Relaxed structures: VSe2H

In VSe2H, a fraction x of the Se atoms was replaced by S. Every composition used one cell of 8 atoms with 4 of these sites, and the atoms and the lattice relaxed.

VSe2H (R3m), relaxed in rev-vdW-DF2 (VASP):
{"group": "R3m", "cell": {"a": 3.248, "c": 19.706}, "sites": [["H", "3a", 0, 0, 0.3331], ["Se", "3a", 0, 0, 0.5807], ["Se", "3a", 0, 0, 0.7527], ["V", "3a", 0, 0, 0.0001]]}

VSe2H (R3m), relaxed in vdW-DF2 (VASP):
{"group": "R3m", "cell": {"a": 3.371, "c": 20.834}, "sites": [["H", "3a", 0, 0, 0.3331], ["Se", "3a", 0, 0, 0.5832], ["Se", "3a", 0, 0, 0.7498], ["V", "3a", 0, 0, 0.9999]]}

VSe2H (started in R3m), relaxed in optB88-vdW (SIESTA):
{"group": "Cm", "cell": {"a": 5.698, "b": 3.29, "c": 6.918, "beta": 105.89}, "sites": [["H", "2a", 0.3332, 0, 0.9996], ["Se", "2a", 0.081, 0.5, 0.7422], ["Se", "2a", 0.2522, 0.5, 0.2576], ["V", "2a", 0, 0, 0.0002]]}

V2Se3SH2 (Pm), relaxed in rev-vdW-DF2 (VASP):
{"group": "Pm", "cell": {"a": 5.571, "b": 3.218, "c": 6.752, "beta": 105.82}, "sites": [["H", "1a", 0.3366, 0, 0.0027], ["H", "1b", 0.8293, 0.5, 0.9958], ["S", "1b", 0.0877, 0.5, 0.7587], ["Se", "1a", 0.5782, 0, 0.7338], ["Se", "1a", 0.7536, 0, 0.2575], ["Se", "1b", 0.2507, 0.5, 0.2602], ["V", "1a", 0.0013, 0, 0.9942], ["V", "1b", 0.4955, 0.5, 0.9961]]}

V2Se3SH2 (Pm), relaxed in vdW-DF2 (VASP):
{"group": "Pm", "cell": {"a": 5.775, "b": 3.337, "c": 7.113, "beta": 105.52}, "sites": [["H", "1a", 0.3377, 0, 0.0023], ["H", "1b", 0.8279, 0.5, 0.9964], ["S", "1b", 0.0907, 0.5, 0.7675], ["Se", "1a", 0.581, 0, 0.7408], ["Se", "1a", 0.7508, 0, 0.2497], ["Se", "1b", 0.2481, 0.5, 0.2528], ["V", "1a", 0.0015, 0, 0.994], ["V", "1b", 0.4951, 0.5, 0.9956]]}

V2Se3SH2 (Pm), relaxed in optB88-vdW (SIESTA):
{"group": "Pm", "cell": {"a": 5.637, "b": 3.258, "c": 6.843, "beta": 105.88}, "sites": [["H", "1a", 0.3365, 0, 0.0018], ["H", "1b", 0.8291, 0.5, 0.9957], ["S", "1b", 0.0876, 0.5, 0.7594], ["Se", "1a", 0.5778, 0, 0.734], ["Se", "1a", 0.7538, 0, 0.2574], ["Se", "1b", 0.2514, 0.5, 0.2601], ["V", "1a", 0.0014, 0, 0.9944], ["V", "1b", 0.4954, 0.5, 0.9963]]}

VSeSH (Pm), relaxed in rev-vdW-DF2 (VASP):
{"group": "Pm", "cell": {"a": 5.513, "b": 3.186, "c": 6.659, "beta": 104.76}, "sites": [["H", "1a", 0.3353, 0, 0.0066], ["H", "1b", 0.8305, 0.5, 0.9921], ["S", "1a", 0.7427, 0, 0.2398], ["S", "1b", 0.0942, 0.5, 0.7603], ["Se", "1a", 0.5833, 0, 0.7317], ["Se", "1b", 0.2469, 0.5, 0.2681], ["V", "1a", 0.9998, 0, 0.9989], ["V", "1b", 0.5003, 0.5, 0.0015]]}

VSeSH (Pm), relaxed in vdW-DF2 (VASP):
{"group": "Pm", "cell": {"a": 5.708, "b": 3.3, "c": 6.994, "beta": 103.74}, "sites": [["H", "1a", 0.3347, 0, 0.006], ["H", "1b", 0.8307, 0.5, 0.9935], ["S", "1a", 0.7361, 0, 0.2306], ["S", "1b", 0.1011, 0.5, 0.7693], ["Se", "1a", 0.5897, 0, 0.7383], ["Se", "1b", 0.2406, 0.5, 0.2613], ["V", "1a", 0.9998, 0, 0.9988], ["V", "1b", 0.5003, 0.5, 0.0013]]}

VSeSH (Pm), relaxed in optB88-vdW (SIESTA):
{"group": "Pm", "cell": {"a": 5.57, "b": 3.224, "c": 6.744, "beta": 104.57}, "sites": [["H", "1a", 0.335, 0, 0.0057], ["H", "1b", 0.8309, 0.5, 0.9934], ["S", "1a", 0.7415, 0, 0.239], ["S", "1b", 0.095, 0.5, 0.7609], ["Se", "1a", 0.5842, 0, 0.7316], ["Se", "1b", 0.2463, 0.5, 0.2681], ["V", "1a", 0.9998, 0, 0.9989], ["V", "1b", 0.5003, 0.5, 0.0014]]}

V2SeS3H2 (Pm), relaxed in rev-vdW-DF2 (VASP):
{"group": "Pm", "cell": {"a": 5.466, "b": 3.158, "c": 6.557, "beta": 106.04}, "sites": [["H", "1a", 0.3341, 0, 0.9962], ["H", "1b", 0.8324, 0.5, 0.0037], ["S", "1a", 0.584, 0, 0.7491], ["S", "1b", 0.082, 0.5, 0.7464], ["S", "1b", 0.2482, 0.5, 0.2441], ["Se", "1a", 0.7559, 0, 0.2701], ["V", "1a", 0.001, 0, 0.9952], ["V", "1b", 0.4955, 0.5, 0.9942]]}

V2SeS3H2 (Pm), relaxed in vdW-DF2 (VASP):
{"group": "Pm", "cell": {"a": 5.655, "b": 3.268, "c": 6.883, "beta": 105.72}, "sites": [["H", "1a", 0.3352, 0, 0.9968], ["H", "1b", 0.831, 0.5, 0.0031], ["S", "1a", 0.5873, 0, 0.7568], ["S", "1b", 0.0846, 0.5, 0.7538], ["S", "1b", 0.2452, 0.5, 0.2361], ["Se", "1a", 0.7534, 0, 0.2637], ["V", "1a", 0.0013, 0, 0.995], ["V", "1b", 0.495, 0.5, 0.9938]]}

V2SeS3H2 (Pm), relaxed in optB88-vdW (SIESTA):
{"group": "Pm", "cell": {"a": 5.522, "b": 3.192, "c": 6.625, "beta": 106.07}, "sites": [["H", "1a", 0.3342, 0, 0.9961], ["H", "1b", 0.8318, 0.5, 0.0024], ["S", "1a", 0.5835, 0, 0.7486], ["S", "1b", 0.082, 0.5, 0.746], ["S", "1b", 0.2485, 0.5, 0.2445], ["Se", "1a", 0.7564, 0, 0.2713], ["V", "1a", 0.0012, 0, 0.9955], ["V", "1b", 0.4954, 0.5, 0.9945]]}

VS2H (started in R3m), relaxed in rev-vdW-DF2 (VASP):
{"group": "Cm", "cell": {"a": 5.419, "b": 3.129, "c": 6.434, "beta": 106.33}, "sites": [["H", "2a", 0.1669, 0.5, 0.0008], ["S", "2a", 0.2482, 0, 0.7451], ["S", "2a", 0.4185, 0, 0.2549], ["V", "2a", 0.4999, 0.5, 0.9997]]}

VS2H (started in R3m), relaxed in vdW-DF2 (VASP):
{"group": "Cm", "cell": {"a": 5.602, "b": 3.234, "c": 6.745, "beta": 106.1}, "sites": [["H", "2a", 0.1668, 0.5, 0.0003], ["S", "2a", 0.2507, 0, 0.7525], ["S", "2a", 0.4161, 0, 0.2478], ["V", "2a", 0.5, 0.5, 0.9999]]}

VS2H (R3m), relaxed in optB88-vdW (SIESTA):
{"group": "R3m", "cell": {"a": 3.159, "c": 18.688}, "sites": [["H", "3a", 0, 0, 0.6669], ["S", "3a", 0, 0, 0.248], ["S", "3a", 0, 0, 0.4187], ["V", "3a", 0, 0, 0.9999]]}
